Monoclinic TaNbIr10 from first principles

TaNbIr10 was derived from NbIr5 (Cmmm) by replacing 50% of the Nb by Zr in an ordered pattern, then replacing Zr by Ta.

Our DFT code relaxed the cell in r2SCAN, with our DFT code's soft PAW datasets, plane waves to 500 eV, Gaussian smearing of 0.1 eV. A copy was also relaxed with the hybrid HSE06 (our DFT code), PBEsol (our DFT code) and the machine-learned potential PET-MAD-S 1.6.

Computing times, on virtual CPUs of a shared AMD EPYC server
Method | k-points | One run
r2SCAN (our DFT code) | 6×6×5 | 1.8 min on 1 CPU
PBEsol (our DFT code) | 6×6×5 | 60 s on 1 CPU
r2SCAN+SOC (our DFT code) | 6×6×5 | 3.1 min on 12 CPUs
SCAN+rVV10 (VASP) | 6×6×5 | not given
HSE06 (our DFT code) | 6×6×5 | 77 s on 8 CPUs
HISS (our DFT code) | 6×6×5 | 83 s on 8 CPUs
PET-MAD-S 1.6 | n/a | under 1 s on 1 CPU
One run is the wall time to compute the 12-atom cell from scratch, at fixed geometry with those k-points, plus any analysis of its bands, orbitals and charges, which differs between methods.

HSE06 tends to make a metal's bands too wide and its moments too large, so a GGA is often nearer to measurement. The density of states is a broadened average over interpolated bands, and can be 20% or more from the value at the Fermi level itself.

Monoclinic, C2/m (No. 12), with a = 7.770 Å, b = 7.783 Å, c = 6.133 Å, β = 108.5°
Ta 2a (0, 0, 0)
Nb 2b (0, 1/2, 0)
Ir 4e (1/4, 1/4, 0), 4i (0.168, 0, 0.675), 4i (0.331, 0, 0.325), 8j (0.084, 0.250, 0.337)

Property | r2SCAN | HSE06 | PBEsol | PET-MAD-S 1.6
Formation energy (eV/atom) | −0.432 | −0.506 | −0.395 | −0.410
Volume per atom (Å³) | 14.66 | 14.47 | 14.47 | 14.71
Bulk modulus (GPa) | 347 | 363 | 356 | 267
Density of states within 0.4 eV of E_F (states/eV per atom) | 0.63 | 0.46 | 0.68 | n/a
Shear modulus (GPa) | 213 | 229 | 219 | 186
Debye temperature from elasticity (K) | 433 | 448 | 438 | 403
Highest phonon at Γ (cm⁻¹) | n/a | 232 | 227 | 213

It has no band gap in r2SCAN, and the states at the Fermi level are mainly Ir d. It has none in HSE06 or HISS either.

At 0 K, PBEsol finds no imaginary vibration at the zone centre.